Relaxed structures: CoPt2Cu

In CoPt2Cu, every Pt atom was replaced by Ni, Ag or In. Each began in the structure of CoPt2Cu, and the atoms and the lattice relaxed within its symmetry.

CoPt2Cu (P4/mmm), spin-polarized, relaxed in optPBE-vdW (VASP):
{"group": "P4/mmm", "cell": {"a": 2.749, "c": 7.342}, "sites": [["Co", "1a", 0, 0, 0], ["Cu", "1b", 0, 0, 0.5], ["Pt", "2h", 0.5, 0.5, 0.2442]]}

CoPt2Cu (P4/mmm), spin-polarized, relaxed in HSE12s (our DFT code):
{"group": "P4/mmm", "cell": {"a": 2.782, "c": 7.262}, "sites": [["Co", "1a", 0, 0, 0], ["Cu", "1b", 0, 0, 0.5], ["Pt", "2h", 0.5, 0.5, 0.2516]]}

CoPt2Cu (P4/mmm), spin-polarized, relaxed in HSE06 (our DFT code):
{"group": "P4/mmm", "cell": {"a": 2.763, "c": 7.296}, "sites": [["Co", "1a", 0, 0, 0], ["Cu", "1b", 0, 0, 0.5], ["Pt", "2h", 0.5, 0.5, 0.2505]]}

CoNi2Cu (P4/mmm), spin-polarized, relaxed in optPBE-vdW (VASP):
{"group": "P4/mmm", "cell": {"a": 2.515, "c": 7.102}, "sites": [["Co", "1a", 0, 0, 0], ["Cu", "1b", 0, 0, 0.5], ["Ni", "2h", 0.5, 0.5, 0.2416]]}

CoNi2Cu (P4/mmm), spin-polarized, relaxed in HSE06 (our DFT code):
{"group": "P4/mmm", "cell": {"a": 2.535, "c": 7.008}, "sites": [["Co", "1a", 0, 0, 0], ["Cu", "1b", 0, 0, 0.5], ["Ni", "2h", 0.5, 0.5, 0.2433]]}

CoAg2Cu (P4/mmm), spin-polarized, unstable to distortion according to a learned potential, relaxed in r2SCAN (our DFT code):
{"group": "P4/mmm", "cell": {"a": 2.736, "c": 7.712}, "sites": [["Ag", "2h", 0.5, 0.5, 0.254], ["Co", "1a", 0, 0, 0], ["Cu", "1b", 0, 0, 0.5]]}

CoAg2Cu (P4/mmm), spin-polarized, unstable to distortion according to a learned potential, relaxed in optPBE-vdW (VASP):
{"group": "P4/mmm", "cell": {"a": 2.765, "c": 7.792}, "sites": [["Ag", "2h", 0.5, 0.5, 0.2501], ["Co", "1a", 0, 0, 0], ["Cu", "1b", 0, 0, 0.5]]}

CoAg2Cu (P4/mmm), spin-polarized, unstable to distortion according to a learned potential, relaxed in HSE12s (our DFT code) (doubtful):
{"group": "P4/mmm", "cell": {"a": 2.798, "c": 7.97}, "sites": [["Ag", "2h", 0.5, 0.5, 0.2572], ["Co", "1a", 0, 0, 0], ["Cu", "1b", 0, 0, 0.5]]}

CoAg2Cu (P4/mmm), spin-polarized, unstable to distortion according to a learned potential, relaxed in HSE06 (our DFT code):
{"group": "P4/mmm", "cell": {"a": 2.755, "c": 7.984}, "sites": [["Ag", "2h", 0.5, 0.5, 0.2552], ["Co", "1a", 0, 0, 0], ["Cu", "1b", 0, 0, 0.5]]}

CoIn2Cu (P4/mmm), spin-polarized, not the ground state, relaxed in optPBE-vdW (VASP):
{"group": "P4/mmm", "cell": {"a": 3.181, "c": 6.546}, "sites": [["Co", "1a", 0, 0, 0], ["Cu", "1b", 0, 0, 0.5], ["In", "2h", 0.5, 0.5, 0.2382]]}

CoIn2Cu (P4/mmm), spin-polarized, not the ground state, relaxed in HSE12s (our DFT code) (doubtful):
{"group": "P4/mmm", "cell": {"a": 3.458, "c": 5.97}, "sites": [["Co", "1a", 0, 0, 0], ["Cu", "1b", 0, 0, 0.5], ["In", "2h", 0.5, 0.5, 0.2519]]}

CoIn2Cu (P4/mmm), spin-polarized, not the ground state, relaxed in HSE06 (our DFT code) (doubtful):
{"group": "P4/mmm", "cell": {"a": 3.415, "c": 5.989}, "sites": [["Co", "1a", 0, 0, 0], ["Cu", "1b", 0, 0, 0.5], ["In", "2h", 0.5, 0.5, 0.2505]]}

CoNi2Cu (P4/mmm), held on the lattice of CoPt2Cu, spin-polarized, relaxed in r2SCAN (our DFT code):
{"group": "P4/mmm", "cell": {"a": 2.72, "c": 7.244}, "sites": [["Co", "1a", 0, 0, 0], ["Cu", "1b", 0, 0, 0.5], ["Ni", "2h", 0.5, 0.5, 0.2354]]}

CoNi2Cu (P4/mmm), held on the lattice of CoPt2Cu, spin-polarized, relaxed in PBEsol (our DFT code):
{"group": "P4/mmm", "cell": {"a": 2.701, "c": 7.188}, "sites": [["Co", "1a", 0, 0, 0], ["Cu", "1b", 0, 0, 0.5], ["Ni", "2h", 0.5, 0.5, 0.2336]]}

CoNi2Cu (P4/mmm), held on the lattice of CoPt2Cu, spin-polarized, relaxed in optPBE-vdW (VASP):
{"group": "P4/mmm", "cell": {"a": 2.749, "c": 7.342}, "sites": [["Co", "1a", 0, 0, 0], ["Cu", "1b", 0, 0, 0.5], ["Ni", "2h", 0.5, 0.5, 0.2311]]}

CoNi2Cu (P4/mmm), held on the lattice of CoPt2Cu, spin-polarized, relaxed in HSE12s (our DFT code):
{"group": "P4/mmm", "cell": {"a": 2.782, "c": 7.261}, "sites": [["Co", "1a", 0, 0, 0], ["Cu", "1b", 0, 0, 0.5], ["Ni", "2h", 0.5, 0.5, 0.2469]]}

CoNi2Cu (P4/mmm), held on the lattice of CoPt2Cu, spin-polarized, relaxed in HSE06 (our DFT code):
{"group": "P4/mmm", "cell": {"a": 2.762, "c": 7.301}, "sites": [["Co", "1a", 0, 0, 0], ["Cu", "1b", 0, 0, 0.5], ["Ni", "2h", 0.5, 0.5, 0.2424]]}
